Relaxed structures: ZrO2

The amount of Ta in ZrO2 was varied, by putting it in place of one Zr atom in cells of 24 and 12 atoms. In each cell the atoms and the lattice relaxed.

Ta substituting for Zr in ZrO2 (P42/nmc), 12.5% Ta, spin-polarized, relaxed in PBEsol (VASP):
{"group": "I-4m2", "cell": {"a": 7.173, "c": 10.278}, "sites": [["O", "8i", 0, 0.2383, 0.9007], ["O", "8i", 0, 0.2429, 0.3961], ["O", "8i", 0, 0.2604, 0.1461], ["O", "8i", 0, 0.2648, 0.6485], ["Ta", "2a", 0, 0, 0], ["Zr", "2b", 0, 0, 0.5], ["Zr", "4f", 0, 0.5, 0.0001], ["Zr", "8h", 0.2489, 0.2511, 0.25]]}

Ta substituting for Zr in ZrO2 (P42/nmc), 25% Ta, spin-polarized, relaxed in PBEsol (VASP):
{"group": "I-42m", "cell": {"a": 5.067, "c": 10.279}, "sites": [["O", "8i", 0.2345, 0.2345, 0.6484], ["O", "8i", 0.2377, 0.2377, 0.901], ["Ta", "2a", 0, 0, 0], ["Zr", "2b", 0, 0, 0.5], ["Zr", "4d", 0, 0.5, 0.25]]}
